Relaxed structures: Hf2ZrS4Se2

In Hf2ZrS4Se2, one Zr atom in 4 was replaced by Sc, Ti or Sb. All runs used one cell of 36 atoms, in which the atoms and the lattice relaxed.

Hf2ZrS4Se2 (P1), relaxed in r2SCAN+D3(BJ) (our DFT code):
36
Lattice="0.0064 7.3674 5.9977 -0.0047 7.3662 -5.9961 -9.5639 -1.8428 -0.0091" pbc="T T T"
S -4.238 7.366 -4.615
Se -7.439 5.524 -4.445
Se -1.085 5.524 -4.433
S -5.286 1.841 -1.487
S -5.286 5.524 -1.486
S -5.285 9.208 -1.486
S -8.524 3.682 -1.445
S -2.123 3.683 -1.442
S -8.524 7.366 -1.444
S -2.123 7.367 -1.441
S -8.523 11.049 -1.444
S -2.122 11.05 -1.441
Zr -6.354 -0.001 -0.069
Zr -6.354 3.683 -0.069
Zr -6.353 7.366 -0.068
Zr -6.353 11.05 -0.068
Hf -3.204 1.842 -0.039
Hf -0.014 3.683 -0.049
Hf -3.203 5.525 -0.038
Hf -0.013 7.366 -0.049
Hf -3.203 9.209 -0.038
Hf -0.013 11.05 -0.049
Hf -3.202 12.892 -0.037
S -4.233 3.683 1.382
S -4.233 7.367 1.382
S -4.232 11.05 1.383
Se -7.434 1.841 1.551
Se -1.08 1.841 1.564
Se -7.434 5.525 1.552
Se -1.079 5.525 1.564
Se -7.433 9.208 1.552
Se -1.079 9.208 1.564
S -5.28 5.525 4.511
S -8.518 7.366 4.552
S -2.117 7.367 4.556
Hf -0.008 7.367 5.948

Hf2ZrS4Se2 (P1), relaxed in rVV10 (our DFT code):
36
Lattice="0.0068 7.4428 5.9853 -0.005 7.4411 -5.9831 -9.6592 -1.8617 -0.0097" pbc="T T T"
S -4.282 7.441 -4.584
Se -7.511 5.58 -4.404
Se -1.095 5.58 -4.391
S -5.343 1.86 -1.507
S -8.605 3.72 -1.465
S -2.145 3.721 -1.463
S -5.342 5.581 -1.507
S -8.604 7.441 -1.465
S -2.145 7.442 -1.462
S -5.342 9.302 -1.506
S -8.604 11.162 -1.464
S -2.145 11.163 -1.462
Zr -6.416 -0.001 -0.073
Zr -6.416 3.72 -0.072
Hf -0.014 3.72 -0.057
Zr -6.415 7.441 -0.072
Hf -0.013 7.441 -0.057
Zr -6.415 11.162 -0.071
Hf -0.013 11.162 -0.056
Hf -3.239 1.861 -0.041
Hf -3.238 5.582 -0.04
Hf -3.238 9.303 -0.04
Hf -3.237 13.024 -0.039
S -4.277 3.721 1.4
S -4.276 7.442 1.4
S -4.276 11.163 1.401
Se -7.505 1.86 1.579
Se -1.09 1.86 1.593
Se -7.505 5.581 1.58
Se -1.089 5.581 1.593
Se -7.504 9.302 1.58
Se -1.089 9.302 1.594
S -5.336 5.581 4.478
S -8.598 7.442 4.52
S -2.139 7.443 4.522
Hf -0.007 7.442 5.927

Hf2ZrS4Se2 (P1), relaxed in BEEF-vdW (VASP):
36
Lattice="0.0081 7.4144 6.4289 -0.0064 7.4133 -6.4274 -9.6258 -1.8546 -0.0124" pbc="T T T"
S -4.266 7.413 -5.048
Se -7.488 5.56 -4.858
Se -1.096 5.559 -4.842
S -5.321 1.853 -1.499
S -8.581 3.706 -1.455
S -2.133 3.707 -1.453
S -5.321 5.56 -1.498
S -8.58 7.413 -1.454
S -2.133 7.414 -1.453
S -5.32 9.267 -1.498
S -8.58 11.12 -1.454
S -2.132 11.121 -1.453
Zr -6.396 -0.001 -0.077
Zr -6.395 3.706 -0.076
Hf -0.015 3.706 -0.053
Zr -6.395 7.413 -0.076
Hf -0.014 7.413 -0.053
Zr -6.395 11.12 -0.075
Hf -0.014 11.12 -0.053
Hf -3.225 1.854 -0.045
Hf -3.225 5.56 -0.045
Hf -3.224 9.267 -0.045
Hf -3.224 12.974 -0.044
S -4.259 3.707 1.38
S -4.258 7.414 1.38
S -4.258 11.12 1.381
Se -7.481 1.853 1.57
Se -1.089 1.853 1.585
Se -7.48 5.56 1.571
Se -1.089 5.56 1.586
Se -7.48 9.267 1.571
Se -1.088 9.267 1.586
S -5.314 5.56 4.93
S -8.573 7.413 4.974
S -2.125 7.414 4.975
Hf -0.007 7.414 6.375

Hf2ZrS4Se2 (P1), relaxed in r2SCAN+D3(BJ)-ATM (our DFT code):
36
Lattice="0.0062 7.3754 6.0406 -0.0047 7.3744 -6.0393 -9.5748 -1.8447 -0.0091" pbc="T T T"
S -4.243 7.374 -4.66
Se -7.448 5.53 -4.488
Se -1.087 5.53 -4.476
S -5.293 1.843 -1.486
S -5.293 5.53 -1.485
S -5.293 9.218 -1.485
S -8.534 3.686 -1.444
S -2.125 3.687 -1.442
S -8.534 7.374 -1.443
S -2.124 7.375 -1.441
S -8.533 11.061 -1.443
S -2.124 11.062 -1.441
Zr -6.361 0 -0.069
Zr -6.361 3.687 -0.068
Zr -6.361 7.375 -0.068
Zr -6.36 11.062 -0.068
Hf -3.207 1.844 -0.04
Hf -0.013 3.687 -0.049
Hf -3.207 5.531 -0.04
Hf -0.013 7.374 -0.048
Hf -3.206 9.219 -0.039
Hf -0.013 11.062 -0.048
Hf -3.206 12.906 -0.039
S -4.238 3.687 1.379
S -4.237 7.375 1.38
S -4.237 11.062 1.38
Se -7.443 1.843 1.552
Se -1.082 1.843 1.564
Se -7.442 5.531 1.552
Se -1.081 5.531 1.564
Se -7.442 9.218 1.552
Se -1.081 9.218 1.564
S -5.287 5.531 4.555
S -8.528 7.374 4.597
S -2.119 7.375 4.599
Hf -0.008 7.375 5.991

Hf2ZrS4Se2 (P1), relaxed in HSE06+D3(BJ) (our DFT code):
36
Lattice="0.0045 7.2779 5.7855 -0.0046 7.2784 -5.7861 -9.4568 -1.8195 -0.0071" pbc="T T T"
S -4.201 7.278 -4.389
Se -7.352 5.459 -4.232
Se -1.069 5.459 -4.217
S -5.231 1.819 -1.491
S -8.42 3.639 -1.457
S -2.106 3.639 -1.45
S -5.231 5.459 -1.491
S -8.42 7.278 -1.457
S -2.106 7.278 -1.45
S -5.231 9.098 -1.491
S -8.42 10.917 -1.457
S -2.106 10.917 -1.45
Zr -6.283 0 -0.067
Zr -6.283 3.64 -0.068
Hf -0.011 3.639 -0.052
Zr -6.283 7.279 -0.068
Hf -0.011 7.278 -0.052
Zr -6.283 10.918 -0.068
Hf -0.011 10.917 -0.052
Hf -3.17 1.819 -0.032
Hf -3.17 5.459 -0.032
Hf -3.17 9.098 -0.033
Hf -3.17 12.737 -0.033
S -4.196 3.639 1.397
S -4.196 7.278 1.397
S -4.196 10.917 1.397
Se -7.347 1.819 1.554
Se -1.064 1.819 1.569
Se -7.348 5.459 1.553
Se -1.064 5.459 1.569
Se -7.348 9.098 1.553
Se -1.064 9.098 1.569
S -5.227 5.458 4.295
S -8.415 7.278 4.329
S -2.101 7.278 4.336
Hf -0.006 7.278 5.734

Sc substituting for Zr in Hf2ZrS4Se2 (P1), 1 in 4, relaxed in r2SCAN+D3(BJ) (our DFT code):
36
Lattice="0.0212 7.3623 5.9273 -0.0196 7.3612 -5.926 -9.5571 -1.8414 -0.0334" pbc="T T T"
S -4.237 7.362 -4.559
Se -7.461 5.515 -4.399
Se -1.103 5.517 -4.369
S -5.274 1.852 -1.501
S -8.515 3.684 -1.47
S -5.284 5.523 -1.494
S -8.514 7.361 -1.462
S -5.282 9.199 -1.495
S -8.514 11.039 -1.468
S -2.116 3.685 -1.443
S -2.115 7.363 -1.444
S -2.112 11.039 -1.442
Sc -6.342 0 -0.09
Hf -9.552 1.819 -0.086
Hf -3.23 1.821 -0.056
Zr -6.343 3.646 -0.086
Hf -3.206 5.511 -0.054
Zr -6.344 7.361 -0.077
Hf -3.21 9.208 -0.051
Zr -6.339 11.076 -0.083
Hf -0.009 7.358 -0.047
Hf -0.014 11.051 -0.044
Hf -3.227 12.907 -0.049
S -4.229 3.681 1.376
S -4.229 7.362 1.374
S -4.229 11.04 1.378
Se -7.441 1.847 1.525
Se -7.439 5.522 1.535
Se -7.436 9.199 1.535
Se -1.083 1.843 1.561
Se -1.087 5.523 1.559
Se -1.084 9.2 1.563
S -5.252 5.508 4.428
S -8.509 7.36 4.462
S -2.092 7.36 4.478
Hf -9.527 5.536 5.846

Sc substituting for Zr in Hf2ZrS4Se2 (P1), 1 in 4, relaxed in rVV10 (our DFT code):
36
Lattice="0.0232 7.4391 5.93 -0.0216 7.4376 -5.9282 -9.6549 -1.8607 -0.0364" pbc="T T T"
S -4.287 7.439 -4.547
Se -7.534 5.575 -4.377
Se -1.117 5.574 -4.342
S -5.332 1.871 -1.523
S -8.598 3.722 -1.492
S -2.137 3.724 -1.465
S -5.342 5.581 -1.515
S -8.597 7.437 -1.483
S -2.137 7.439 -1.465
S -5.34 9.295 -1.517
S -8.597 11.153 -1.49
S -2.133 11.154 -1.463
Sc -6.404 0 -0.1
Hf -9.648 1.837 -0.096
Hf -3.267 1.84 -0.061
Zr -6.407 3.684 -0.091
Hf -3.242 5.568 -0.058
Zr -6.407 7.438 -0.081
Hf -0.009 7.434 -0.053
Hf -3.247 9.304 -0.056
Zr -6.402 11.191 -0.088
Hf -0.014 11.166 -0.05
Hf -3.264 13.042 -0.052
S -4.273 3.719 1.392
S -4.274 7.439 1.39
S -4.274 11.155 1.394
Se -7.513 1.865 1.549
Se -1.094 1.862 1.59
Se -7.513 5.58 1.563
Se -1.099 5.58 1.588
Se -7.51 9.294 1.563
Se -1.097 9.296 1.592
S -5.308 5.566 4.409
S -8.588 7.437 4.442
S -2.111 7.436 4.459
Hf -9.62 5.594 5.839

Sc substituting for Zr in Hf2ZrS4Se2 (P1), 1 in 4, relaxed in BEEF-vdW (VASP) (doubtful: it relaxed to a cell whose proportions differ from the given one's by over 8%):
36
Lattice="-0.003 7.3868 6.4568 0.0046 7.3856 -6.4552 -9.6004 -1.8476 0.0028" pbc="T T T"
S -4.225 7.387 -5.06
Se -7.47 5.529 -4.87
Se -1.072 5.535 -4.861
S -5.299 1.861 -1.496
S -8.558 3.698 -1.453
S -2.135 3.699 -1.453
S -5.311 5.543 -1.485
S -2.133 7.387 -1.451
S -5.309 9.228 -1.487
S -8.557 11.074 -1.453
S -8.556 7.384 -1.443
S -2.129 11.075 -1.45
Sc -6.372 0 -0.076
Hf -9.599 1.823 -0.074
Zr -6.373 3.656 -0.071
Zr -6.375 7.385 -0.057
Hf -0.013 7.381 -0.064
Zr -6.368 11.115 -0.069
Hf -0.019 11.089 -0.062
Hf -3.24 1.828 -0.045
Hf -3.216 5.528 -0.04
Hf -3.222 9.238 -0.039
Hf -3.237 12.95 -0.036
S -4.244 3.693 1.404
S -4.244 7.387 1.403
S -4.245 11.075 1.406
Se -1.076 1.849 1.596
Se -7.475 1.857 1.584
Se -7.471 5.54 1.596
Se -1.082 5.541 1.596
Se -7.467 9.23 1.595
Se -1.08 9.231 1.601
S -5.3 5.523 4.963
S -8.579 7.385 5.002
S -2.134 7.384 4.998
Hf -9.597 5.556 6.387

Sc substituting for Zr in Hf2ZrS4Se2 (P1), 1 in 4, relaxed in r2SCAN+D3(BJ)-ATM (our DFT code):
36
Lattice="0.0184 7.3638 5.971 -0.0168 7.3627 -5.9697 -9.5751 -1.8418 -0.0291" pbc="T T T"
S -4.243 7.364 -4.603
Se -7.473 5.515 -4.438
Se -1.103 5.518 -4.411
S -5.284 1.853 -1.498
S -8.531 3.684 -1.465
S -5.294 5.524 -1.491
S -8.53 7.362 -1.458
S -5.293 9.201 -1.492
S -8.53 11.041 -1.463
S -2.119 3.686 -1.442
S -2.119 7.364 -1.444
S -2.115 11.041 -1.441
Sc -6.353 0 -0.088
Hf -9.569 1.819 -0.083
Hf -3.235 1.822 -0.055
Zr -6.353 3.646 -0.083
Hf -3.211 5.512 -0.053
Zr -6.355 7.363 -0.074
Hf -3.215 9.21 -0.051
Zr -6.349 11.079 -0.08
Hf -0.009 7.359 -0.048
Hf -0.014 11.053 -0.045
Hf -3.233 12.91 -0.048
S -4.237 3.682 1.376
S -4.238 7.364 1.374
S -4.237 11.042 1.378
Se -7.457 1.848 1.53
Se -7.454 5.523 1.54
Se -7.451 9.201 1.54
Se -1.086 1.843 1.562
Se -1.09 5.525 1.56
Se -1.087 9.202 1.564
S -5.265 5.508 4.474
S -8.528 7.362 4.51
S -2.098 7.361 4.522
Hf -9.547 5.537 5.893

Sc substituting for Zr in Hf2ZrS4Se2 (P1), 1 in 4, relaxed in HSE06+D3(BJ) (our DFT code):
36
Lattice="0.0161 7.2774 5.709 -0.0169 7.2835 -5.7166 -9.472 -1.8196 -0.0251" pbc="T T T"
S -4.207 7.286 -4.339
Se -7.386 5.459 -4.186
Se -1.089 5.459 -4.157
S -5.233 1.835 -1.5
S -8.43 3.646 -1.472
S -5.245 5.464 -1.496
S -8.43 7.28 -1.468
S -2.1 7.281 -1.454
S -5.245 9.098 -1.499
S -8.432 10.917 -1.475
S -2.099 10.918 -1.454
S -2.1 3.645 -1.45
Sc -6.284 0 -0.086
Hf -9.463 1.804 -0.078
Zr -6.285 3.609 -0.078
Hf -3.18 5.452 -0.052
Zr -6.288 7.281 -0.074
Hf -3.185 9.105 -0.053
Hf -0.012 10.928 -0.05
Zr -6.284 10.952 -0.079
Hf -3.202 1.803 -0.05
Hf -0.006 7.278 -0.05
Hf -3.202 12.763 -0.049
S -4.199 3.643 1.385
S -4.202 7.282 1.38
S -4.202 10.917 1.383
Se -7.37 1.829 1.526
Se -7.369 5.464 1.536
Se -7.368 9.096 1.533
Se -1.072 1.825 1.56
Se -1.077 5.464 1.556
Se -1.076 9.1 1.558
S -5.217 5.44 4.214
S -8.43 7.276 4.243
S -2.082 7.273 4.257
Hf -9.444 5.471 5.639

Ti substituting for Zr in Hf2ZrS4Se2 (P1), 1 in 4, relaxed in r2SCAN+D3(BJ) (our DFT code):
36
Lattice="0.005 7.3295 5.9895 -0.0027 7.3272 -5.9865 -9.5103 -1.8336 -0.0065" pbc="T T T"
S -4.294 7.33 -4.62
Se -7.355 5.568 -4.458
Se -1.079 5.515 -4.42
S -2.111 3.645 -1.451
S -8.476 3.656 -1.457
S -5.26 5.485 -1.491
S -5.261 9.171 -1.487
S -8.475 10.997 -1.452
S -5.31 1.737 -1.447
S -8.477 7.331 -1.443
S -2.111 7.328 -1.445
S -2.121 11.007 -1.441
Hf -9.505 1.809 -0.071
Zr -6.315 3.63 -0.081
Zr -6.319 7.328 -0.061
Zr -6.316 11.025 -0.075
Ti -6.316 -0.001 -0.027
Hf -3.208 1.816 -0.044
Hf -3.183 5.488 -0.044
Hf -0.008 7.322 -0.045
Hf -3.186 9.166 -0.037
Hf -0.013 11.003 -0.041
Hf -3.207 12.843 -0.035
S -4.213 3.655 1.384
S -4.205 7.323 1.388
S -4.211 11.002 1.391
Se -7.354 1.758 1.526
Se -1.08 1.828 1.563
Se -7.384 5.477 1.557
Se -1.06 5.477 1.562
Se -7.387 9.178 1.559
Se -1.069 9.161 1.572
S -5.303 5.59 4.545
S -2.104 7.333 4.539
S -8.363 7.324 4.584
Hf -9.504 5.512 5.927

Ti substituting for Zr in Hf2ZrS4Se2 (P1), 1 in 4, relaxed in rVV10 (our DFT code):
36
Lattice="0.0047 7.4061 5.9798 -0.0023 7.4037 -5.9767 -9.6078 -1.8528 -0.0059" pbc="T T T"
S -4.335 7.406 -4.592
Se -7.428 5.624 -4.419
Se -1.088 5.572 -4.382
S -5.366 1.759 -1.468
S -8.559 3.695 -1.476
S -2.133 3.684 -1.472
S -5.316 5.543 -1.511
S -8.559 7.407 -1.462
S -2.134 7.405 -1.465
S -5.317 9.266 -1.507
S -8.558 11.111 -1.472
S -2.143 11.121 -1.462
Hf -9.604 1.828 -0.08
Zr -6.378 3.668 -0.086
Zr -6.383 7.405 -0.063
Hf -0.007 7.399 -0.052
Zr -6.379 11.139 -0.081
Ti -6.384 -0.001 -0.03
Hf -3.246 1.834 -0.046
Hf -3.219 5.546 -0.045
Hf -3.221 9.262 -0.038
Hf -0.014 11.118 -0.049
Hf -3.246 12.978 -0.036
S -4.257 3.694 1.402
S -4.248 7.399 1.407
S -4.256 11.117 1.409
Se -7.427 1.778 1.555
Se -1.09 1.847 1.591
Se -7.456 5.535 1.586
Se -1.069 5.534 1.592
Se -7.459 9.273 1.588
Se -1.079 9.257 1.602
S -5.36 5.645 4.514
S -2.127 7.409 4.507
S -8.446 7.401 4.555
Hf 0.005 7.422 5.915

Ti substituting for Zr in Hf2ZrS4Se2 (P1), 1 in 4, relaxed in BEEF-vdW (VASP):
36
Lattice="0.0061 7.3785 6.4243 -0.0038 7.3753 -6.42 -9.5745 -1.8457 -0.0089" pbc="T T T"
S -4.316 7.378 -5.054
Se -7.404 5.601 -4.871
Se -1.089 5.551 -4.829
S -5.343 1.753 -1.459
S -8.537 3.68 -1.466
S -2.12 3.669 -1.464
S -5.295 5.523 -1.504
S -2.12 7.377 -1.457
S -5.297 9.23 -1.499
S -8.536 11.071 -1.459
S -2.129 11.081 -1.452
S -8.429 -0.006 -1.411
S -8.535 7.38 -1.449
Zr -6.357 3.654 -0.094
Hf 0 3.667 -0.068
Hf -3.205 5.525 -0.051
Zr -6.364 7.377 -0.064
Zr -6.358 11.098 -0.087
Ti -6.365 -0.001 -0.029
Hf -3.232 1.827 -0.05
Hf -0.008 7.37 -0.046
Hf -3.207 9.227 -0.045
Hf -0.015 11.076 -0.042
Hf -3.231 12.928 -0.04
S -4.239 3.68 1.381
S -4.23 7.371 1.386
S -4.238 11.074 1.389
Se -7.401 1.772 1.546
Se -1.089 1.84 1.587
Se -7.432 5.511 1.577
Se -1.07 5.513 1.586
Se -7.434 9.24 1.581
Se -1.081 9.222 1.595
S -5.335 5.623 4.968
S -2.112 7.382 4.962
Hf 0.003 7.394 6.366

Ti substituting for Zr in Hf2ZrS4Se2 (P1), 1 in 4, relaxed in r2SCAN+D3(BJ)-ATM (our DFT code):
36
Lattice="0.0045 7.3378 6.0331 -0.0024 7.3357 -6.0304 -9.5218 -1.8356 -0.006" pbc="T T T"
S -4.298 7.338 -4.666
Se -1.08 5.522 -4.464
Se -7.363 5.575 -4.5
S -2.112 3.649 -1.451
S -8.487 3.66 -1.455
S -5.267 5.491 -1.49
S -5.268 9.182 -1.486
S -8.486 11.01 -1.45
S -5.317 1.74 -1.446
S -8.488 7.34 -1.441
S -2.113 7.337 -1.445
S -2.122 11.02 -1.441
Hf -9.517 1.811 -0.07
Zr -6.323 3.634 -0.081
Zr -6.327 7.336 -0.061
Zr -6.324 11.038 -0.075
Ti -6.323 -0.001 -0.026
Hf -3.212 1.818 -0.045
Hf -3.186 5.494 -0.045
Hf -0.008 7.33 -0.044
Hf -3.189 9.177 -0.038
Hf -0.014 11.016 -0.04
Hf -3.211 12.858 -0.036
S -4.217 3.659 1.382
S -4.209 7.331 1.385
S -4.216 11.015 1.388
Se -7.362 1.759 1.527
Se -1.082 1.83 1.563
Se -7.393 5.483 1.558
Se -1.062 5.483 1.563
Se -7.396 9.188 1.56
Se -1.072 9.172 1.572
S -5.311 5.596 4.59
S -8.374 7.333 4.63
S -2.106 7.341 4.582
Hf -9.515 5.519 5.971

Ti substituting for Zr in Hf2ZrS4Se2 (P1), 1 in 4, relaxed in HSE06+D3(BJ) (our DFT code):
36
Lattice="0.003 7.2391 5.7765 -0.003 7.2382 -5.7753 -9.4037 -1.8096 -0.0048" pbc="T T T"
S -4.261 7.241 -4.395
Se -1.063 5.45 -4.205
Se -7.268 5.504 -4.246
S -5.256 1.713 -1.451
S -8.372 3.614 -1.47
S -2.095 3.601 -1.459
S -5.205 5.418 -1.495
S -8.374 7.243 -1.456
S -2.096 7.24 -1.453
S -5.205 9.06 -1.491
S -8.371 10.863 -1.467
S -2.105 10.872 -1.45
Hf -9.396 1.789 -0.073
Zr -6.246 3.587 -0.077
Zr -6.248 7.239 -0.062
Zr -6.247 10.89 -0.074
Ti -6.244 -0.001 -0.029
Hf -3.174 1.794 -0.037
Hf -3.15 5.421 -0.035
Hf -0.006 7.233 -0.049
Hf -3.153 9.054 -0.027
Hf -0.012 10.869 -0.046
Hf -3.175 12.686 -0.029
S -4.177 3.611 1.402
S -4.17 7.233 1.405
S -4.177 10.868 1.407
Se -7.268 1.734 1.527
Se -1.065 1.806 1.567
Se -7.299 5.412 1.558
Se -1.045 5.41 1.567
Se -1.053 9.05 1.578
Se -7.302 9.066 1.56
S -5.251 5.526 4.328
S -2.088 7.242 4.318
S -8.256 7.236 4.359
Hf -9.395 5.445 5.711

Sb substituting for Zr in Hf2ZrS4Se2 (P1), 1 in 4, relaxed in r2SCAN+D3(BJ) (our DFT code):
36
Lattice="0.006 7.3781 6.0062 -0.0035 7.3769 -6.0047 -9.5998 -1.846 -0.0083" pbc="T T T"
S -4.182 7.372 -4.589
Se -7.499 5.441 -4.444
Se -1.082 5.526 -4.449
S -8.559 3.7 -1.46
S -2.146 3.7 -1.457
S -5.288 5.557 -1.501
S -5.285 9.198 -1.5
S -8.557 11.052 -1.46
S -5.318 1.84 -1.447
S -8.546 7.377 -1.445
S -2.125 7.379 -1.444
S -2.124 11.054 -1.448
Zr -6.365 3.735 -0.106
Hf -0.038 3.696 -0.083
Zr -6.374 7.377 -0.06
Hf -0.012 7.381 -0.063
Zr -6.36 11.021 -0.103
Hf -0.01 11.064 -0.061
Hf -3.21 1.865 -0.039
Hf -3.208 5.543 -0.031
Hf -3.203 9.216 -0.032
Hf -3.199 12.884 -0.043
Sb -6.388 -0.004 0.094
S -4.25 3.705 1.375
S -4.248 7.379 1.383
S -4.247 11.047 1.376
Se -1.076 1.846 1.547
Se -7.493 1.932 1.562
Se -7.467 5.538 1.552
Se -1.082 5.54 1.556
Se -7.467 9.215 1.552
Se -1.077 9.22 1.559
S -5.311 5.537 4.559
S -8.564 7.379 4.578
S -2.147 7.373 4.555
Hf -0.038 7.371 5.915

Sb substituting for Zr in Hf2ZrS4Se2 (P1), 1 in 4, relaxed in rVV10 (our DFT code):
36
Lattice="0.0211 7.474 5.9417 -0.0159 7.4715 -5.9387 -9.7321 -1.8716 -0.0302" pbc="T T T"
S -4.212 7.473 -4.519
Se -7.647 5.469 -4.361
Se -1.12 5.57 -4.362
S -5.338 1.942 -1.515
S -8.663 3.744 -1.486
S -2.168 3.773 -1.468
S -5.361 5.635 -1.517
S -8.654 7.465 -1.478
S -2.146 7.474 -1.461
S -5.358 9.307 -1.523
S -8.667 11.193 -1.488
S -2.139 11.182 -1.468
Hf -3.27 1.891 -0.061
Hf -0.032 3.726 -0.088
Zr -6.435 3.768 -0.123
Zr -6.456 7.473 -0.074
Hf -0.002 7.476 -0.064
Zr -6.428 11.178 -0.122
Hf -0.01 11.21 -0.067
Hf -3.255 13.059 -0.057
Hf -3.249 5.618 -0.031
Hf -3.253 9.334 -0.042
Sb -6.486 -0.002 0.079
S -4.306 3.751 1.385
S -4.312 7.481 1.393
S -4.309 11.186 1.384
Se -1.087 1.873 1.576
Se -7.627 2.004 1.583
Se -7.574 5.62 1.564
Se -1.11 5.624 1.585
Se -7.574 9.32 1.562
Se -1.1 9.336 1.583
S -5.321 5.521 4.426
S -8.748 7.466 4.445
S -2.161 7.466 4.467
Hf -0.021 7.47 5.853

Sb substituting for Zr in Hf2ZrS4Se2 (P1), 1 in 4, relaxed in BEEF-vdW (VASP):
36
Lattice="0.0053 7.4312 6.4411 -0.0023 7.431 -6.4407 -9.6751 -1.8597 -0.0072" pbc="T T T"
S -4.181 7.426 -5.005
Se -1.089 5.559 -4.866
Se -7.569 5.442 -4.847
S -8.628 3.727 -1.47
S -2.162 3.731 -1.466
S -5.328 5.601 -1.515
S -8.613 7.43 -1.457
S -2.14 7.432 -1.457
S -5.325 9.261 -1.515
S -8.627 11.131 -1.47
S -2.138 11.132 -1.46
S -8.657 -0.001 -1.434
S -5.355 1.861 -1.449
Hf -0.04 3.716 -0.096
Zr -6.412 3.768 -0.128
Zr -6.424 7.431 -0.072
Hf -0.015 7.435 -0.079
Zr -6.405 11.097 -0.123
Hf -0.012 11.146 -0.074
Hf -3.238 1.883 -0.041
Hf -3.229 5.584 -0.029
Hf -3.225 9.282 -0.034
Hf -3.223 12.974 -0.046
Sb -6.435 -0.005 0.146
S -4.282 3.736 1.373
S -4.282 7.434 1.38
S -4.279 11.121 1.372
Se -1.082 1.862 1.565
Se -7.564 1.986 1.594
Se -7.524 5.582 1.569
Se -1.093 5.586 1.574
Se -7.524 9.276 1.57
Se -1.086 9.286 1.573
S -5.35 5.568 4.992
S -2.168 7.423 4.982
Hf -0.044 7.429 6.336

Sb substituting for Zr in Hf2ZrS4Se2 (P1), 1 in 4, relaxed in r2SCAN+D3(BJ)-ATM (our DFT code):
36
Lattice="0.0058 7.3885 6.0484 -0.0023 7.3874 -6.047 -9.6102 -1.8492 -0.0073" pbc="T T T"
S -4.185 7.384 -4.633
Se -7.506 5.45 -4.483
Se -1.082 5.532 -4.491
S -8.569 3.703 -1.458
S -2.147 3.707 -1.457
S -5.295 5.563 -1.498
S -5.292 9.212 -1.498
S -8.566 11.067 -1.457
S -5.324 1.839 -1.445
S -8.556 7.386 -1.444
S -2.127 7.389 -1.444
S -2.126 11.07 -1.448
Zr -6.372 3.738 -0.106
Hf -0.037 3.699 -0.084
Zr -6.381 7.387 -0.06
Hf -0.011 7.392 -0.063
Zr -6.367 11.038 -0.103
Hf -0.009 11.079 -0.061
Hf -3.212 1.868 -0.041
Hf -3.21 5.551 -0.03
Hf -3.206 9.229 -0.033
Hf -3.201 12.903 -0.043
Sb -6.395 -0.004 0.098
S -4.253 3.71 1.372
S -4.252 7.39 1.38
S -4.25 11.063 1.373
Se -1.078 1.848 1.547
Se -7.502 1.934 1.565
Se -7.474 5.545 1.552
Se -1.083 5.548 1.556
Se -7.474 9.229 1.552
Se -1.078 9.233 1.558
S -5.318 5.546 4.604
S -8.573 7.387 4.623
S -2.148 7.384 4.597
Hf -0.039 7.382 5.96

Sb substituting for Zr in Hf2ZrS4Se2 (P1), 1 in 4, relaxed in HSE06+D3(BJ) (our DFT code):
36
Lattice="0.0028 7.2934 5.7908 -0.0021 7.2938 -5.7914 -9.4917 -1.8238 -0.0042" pbc="T T T"
S -4.144 7.294 -4.366
Se -7.41 5.386 -4.232
Se -1.064 5.46 -4.231
S -8.451 3.66 -1.469
S -2.13 3.666 -1.463
S -5.231 5.495 -1.5
S -8.443 7.292 -1.455
S -5.229 9.093 -1.502
S -8.454 10.926 -1.47
S -2.109 10.926 -1.455
S -5.262 1.815 -1.45
S -2.107 7.296 -1.449
Zr -6.293 3.692 -0.101
Hf -0.035 3.651 -0.088
Zr -6.305 7.294 -0.06
Hf -0.007 7.298 -0.061
Zr -6.29 10.895 -0.102
Hf -0.01 10.936 -0.063
Hf -3.175 1.845 -0.036
Hf -3.173 5.482 -0.021
Hf -3.171 9.109 -0.024
Hf -3.169 12.74 -0.038
Sb -6.319 -0.001 0.089
S -4.213 3.662 1.392
S -4.213 7.297 1.4
S -4.215 10.924 1.392
Se -1.057 1.826 1.551
Se -7.405 1.909 1.562
Se -7.377 5.477 1.554
Se -1.063 5.475 1.562
Se -7.38 9.112 1.552
Se -1.06 9.116 1.567
S -5.259 5.475 4.342
S -2.135 7.289 4.33
S -8.458 7.291 4.355
Hf -0.039 7.284 5.701
